Trigonal Hf3SSe4Te from first principles

The starting structure is that of HfSe2 (P-3m1), with 1/6 of the Se replaced by Te and 1/6 of the Se replaced by S in one ordered arrangement.

How was it computed?
The geometry is from PBE+D3(BJ) (420 eV cutoff) under symmetry constraints.

Computing times, on virtual CPUs of a shared Intel Xeon (Granite Rapids) server
Method | k-points | One run
PBE+D3(BJ) | 11×11×2 | 3 min on 1 CPU
r2SCAN | 11×11×2 | 3.3 min on 1 CPU
One run is the wall time to compute the 9-atom cell from scratch, at fixed geometry with those k-points, plus any analysis of its bands, orbitals and charges, which differs between methods.

The density of states is a broadened average over interpolated bands, and can be 20% or more from the value at the Fermi level itself. The formation energy's elemental references include the S8 molecule.

Where are the atoms?
The crystal is trigonal (P3m1). Its primitive cell in POSCAR format:
Hf3SSe4Te
1.0
3.7138 0 0
-1.8569 3.2163 0
0 0 18.4532
S Se Te Hf
1 4 1 3
Direct
0.6667 0.3333 0.9179
0.6667 0.3333 0.2377
0.3333 0.6667 0.0802
0.6667 0.3333 0.5885
0.3333 0.6667 0.7609
0.3333 0.6667 0.4255
0 0 0.9927
0 0 0.3215
0 0 0.675

What does the calculation predict?
Method | Formation energy (eV/atom) | Volume per atom (Å³) | Density of states at E_F (states/eV per atom)
PBE+D3(BJ) | −1.298 | 24.49 | 0.15

It has no band gap in PBE+D3(BJ), and the states at the Fermi level are mainly Hf d.